Relaxed structures: SnGeSi4

Films of SnGeSi4 with (010) faces were cut to different thicknesses. Hydrogen caps every broken bond. Indices refer to the conventional cell of the ordered crystal (Imm2). On the tetragonal axes of the simpler crystal in which Si and Ge aren't told apart, (010) is of the type {100}. The in-plane lattice was held at the bulk's, and all atoms relaxed.

The (010) surface of SnGeSi4 (Imm2), 4.0 Å film, hydrogen-capped, relaxed in PBEsol (VASP):
24
Lattice="3.9919 0 0 0 16.9814 0 0 0 17.7474" pbc="T T F"
H 1.996 12.328 6.412
H 0 3.466 6.635
H 1.996 6.579 6.557
H 0 8.95 6.571
H 1.996 0.841 6.842
H 0 14.728 6.805
Si 0 4.363 7.845
Ge 1.996 5.693 7.825
Si 0 9.788 7.821
Sn 1.996 11.343 7.825
Si 0 15.62 8.021
Si 1.996 16.906 8.039
Si 1.996 7.129 9.727
Si 0 8.415 9.708
Si 1.996 1.297 9.927
Sn 0 2.852 9.922
Si 1.996 12.854 9.902
Ge 0 14.183 9.923
H 1.996 6.238 10.942
H 0 9.332 10.905
H 1.996 11.957 11.112
H 1.996 0.459 11.177
H 0 15.07 11.191
H 0 3.837 11.336

The (010) surface of SnGeSi4 (Imm2), 6.0 Å film, hydrogen-capped, relaxed in PBEsol (VASP):
30
Lattice="3.9919 0 0 0 16.9814 0 0 0 19.7465" pbc="T T F"
H 1.996 12.18 6.364
H 0 3.592 6.563
H 1.996 6.698 6.692
H 0 8.842 6.74
H 0 14.718 6.723
H 1.996 0.855 6.754
Si 0 4.405 7.831
Sn 1.996 11.296 7.845
Ge 1.996 5.736 7.907
Si 0 15.624 7.928
Si 1.996 16.912 7.946
Si 0 9.739 7.95
Si 1.996 1.258 9.873
Sn 0 2.836 9.873
Si 1.996 7.098 9.873
Si 0 8.408 9.873
Si 1.996 12.879 9.873
Ge 0 14.235 9.873
Ge 1.996 5.736 11.84
Si 0 9.739 11.796
Si 0 15.624 11.819
Si 1.996 16.912 11.8
Si 0 4.405 11.916
Sn 1.996 11.296 11.902
H 1.996 0.855 12.993
H 0 8.842 13.007
H 0 14.718 13.024
H 1.996 6.698 13.055
H 0 3.592 13.183
H 1.996 12.18 13.382

The (010) surface of SnGeSi4 (Imm2), 8.0 Å film, hydrogen-capped, relaxed in PBEsol (VASP):
36
Lattice="3.9919 0 0 0 16.9814 0 0 0 21.7456" pbc="T T F"
H 1.996 12.108 6.302
H 0 3.629 6.54
H 1.996 6.72 6.719
H 0 14.749 6.724
H 1.996 0.893 6.8
H 0 8.79 6.766
Si 0 4.418 7.824
Sn 1.996 11.265 7.807
Ge 1.996 5.748 7.927
Si 0 15.645 7.938
Si 0 9.711 7.959
Si 1.996 16.928 7.976
Si 1.996 12.868 9.817
Si 1.996 1.26 9.914
Sn 0 2.841 9.861
Si 1.996 7.096 9.908
Si 0 8.41 9.908
Ge 0 14.223 9.862
Si 0 9.751 11.832
Si 0 15.587 11.837
Si 1.996 16.901 11.837
Si 0 4.378 11.928
Ge 1.996 5.733 11.883
Sn 1.996 11.332 11.885
Si 1.996 1.22 13.787
Si 1.996 7.154 13.808
Si 0 8.438 13.77
Ge 0 14.238 13.819
Sn 0 2.774 13.939
Si 1.996 12.908 13.921
H 0 9.384 14.946
H 1.996 0.299 14.98
H 1.996 6.258 15.021
H 0 15.211 15.026
H 1.996 12.12 15.205
H 0 3.617 15.444
